Orthorhombic Cu2CdHfSe4 from first principles

Cu2CdHfSe4 was derived from Cu2CdSnSe4 (I-42m) by replacing Sn by Hf, then rearranging the Cu and Hf atoms into a pattern of space group Ama2.

Method
r2SCAN: meta-GGA DFT (VASP), gave the structure
PBEsol: plane-wave DFT (GPAW), relaxed for itself
SevenNet-0: machine-learned potential, relaxed for itself

Computing times, on virtual CPUs of a shared Intel Xeon server
Method | k-points | One run
r2SCAN (VASP) | 4×4×3 | not given
r2SCAN (GPAW) | 4×4×3 | 5.2 min on 8 CPUs
PBEsol (GPAW) | 4×4×3 | 3 min on 4 CPUs
HSE06 (VASP) | 2×2×2 | not given
SevenNet-0 | n/a | under 1 s on 1 CPU
One run is the wall time to compute the 16-atom cell from scratch, at fixed geometry with those k-points, plus any analysis of its bands, orbitals and charges, which differs between methods.

An atom moved by 0.9 Å as the cell relaxed, so its bonds may not be those that it was built with.

Structure
Orthorhombic, Ama2 (No. 40), with a = 8.236 Å, b = 8.186 Å, c = 11.708 Å
Cu 4a (0, 0, 0.5111), 4b (1/4, 0.332, 0.2817)
Hf 4a (0, 0, 0.9866)
Se 4b (1/4, 0.470, 0.1061), 4b (1/4, 0.009, 0.1191), 8c (0.011, 0.238, 0.3766)
Cd 4b (1/4, 0.213, 0.7424)

Hf has 4 Se at 2.51 to 2.58 Å; Cd has 4 Se at 2.55 to 2.82 Å.

Stability
At 0 K, SevenNet-0 finds no imaginary vibration at the zone centre. In r2SCAN another ordering, of space group Fmm2, lies 75 meV/atom lower.

Properties
Property | r2SCAN | PBEsol | SevenNet-0
Formation energy (eV/atom) | −0.661 | −0.487 | −0.583
Volume per atom (Å³) | 24.67 | 23.87 | 24.96
Bulk modulus (GPa) | n/a | n/a | 39

It has no band gap in r2SCAN.